Monoclinic Ca3VO4 from first principles

Ca3VO4 was derived from Mg3VO4 (P2/c) by replacing Mg by Ca.

How was it computed?
Structure relaxed by HSE06 in our DFT code. Relaxed separately: r2SCAN (our DFT code) and the machine-learned potential PET-OMat-S.

Computing times, on virtual CPUs of a shared AMD EPYC server
Method | k-points | One run
HSE06 (our DFT code) | 3×3×3 | 92 s on 2 CPUs
r2SCAN (our DFT code) | 5×4×5 | 3.6 min on 1 CPU
HISS (our DFT code) | 3×3×3 | 1.9 min on 2 CPUs
HSE06+BSE (VASP) | 5×4×5 | not given
PET-OMat-S | n/a | under 1 s on 1 CPU
PBEsol+DMFT (w2dynamics) | 6×6×6 | not given
One run is the wall time to compute the 16-atom cell from scratch, at fixed geometry with those k-points, plus any analysis of its bands, orbitals and charges, which differs between methods. Semilocal runs correct the energies, forces and stresses of HSE06 (our DFT code) and HISS (our DFT code) for a coarse k-mesh, and a single run's time leaves them out. The time of a method with +BSE in its name includes its semilocal bands and screening, but not the run whose gap it borrows. DMFT's k-points and times are for primitive cells, which can have fewer atoms, and one run covers its bands and all the iterations of its loop.

The HSE06 k-mesh is coarse, which can put its gap about 0.05 eV off. Bulk Ca3VO4 was computed with one antiparallel order, which can lower its symmetry. At its relaxed geometry under PBEsol, the parallel order ends about 180 meV per magnetic atom higher, and no other order was tried.

Where are the atoms?
The crystal is monoclinic (P2/c). Its primitive cell in fractional coordinates:
a, b, c = 5.695, 6.605, 5.718 Å; α, β, γ = 90°, 109.49°, 90°
O 0.2661 0.3838 0.9984
O 0.7339 0.6162 0.0016
O 0.7339 0.3838 0.5016
O 0.2661 0.6162 0.4984
O 0.2534 0.1332 0.5077
O 0.7466 0.8668 0.4923
O 0.7466 0.1332 0.9923
O 0.2534 0.8668 0.0077
Ca 0 0.1305 0.75
Ca 0 0.8695 0.25
Ca 0 0.6212 0.75
Ca 0 0.3788 0.25
Ca 0.5 0.8708 0.75
Ca 0.5 0.1292 0.25
V 0.5 0.3797 0.75
V 0.5 0.6203 0.25

What does the calculation predict?
Property | Method and value
Band gap (eV) | HSE06 gives 3.29, r2SCAN gives 1.92
Formation energy (eV/atom) | HSE06 gives −2.846, r2SCAN gives −2.944
Volume per atom (Å³) | HSE06 gives 12.67, r2SCAN gives 12.60, PET-OMat-S gives 13.16
Bulk modulus (GPa) | PET-OMat-S gives 115

The hybrid HISS in our DFT code disagrees on the band gap, giving 4.28 eV. Dynamical mean-field theory (PBEsol+DMFT in w2dynamics; U = 5.8 eV and J = 0.64 eV on V d; a static U of 8 eV on O p) describes the paramagnet at 600 K. Such results depend on U and J. The paramagnet is an insulator, but the Monte Carlo doesn't settle the size of its gap. It has unscreened d moments of up to 2.9 μB. Excitons were added by the Bethe-Salpeter equation (HSE06+BSE, in VASP), on r2SCAN bands moved rigidly to the gap of HSE06. In tests, such excitons' binding energies lay 10 to 90% above those of published calculations. The ions are held still. In a polar crystal their screening weakens the real binding, at times severalfold if it is well under 1 eV. In a magnet the binding energy is rough, and excitons that flip a spin are left out. In HSE06+BSE, the lowest direct exciton's binding energy is 2.37 eV. The binding energy counts from the smallest direct gap, and that exciton is dark or weak.

What is known of its stability?
At 0 K, HSE06 finds no imaginary vibration at the zone centre.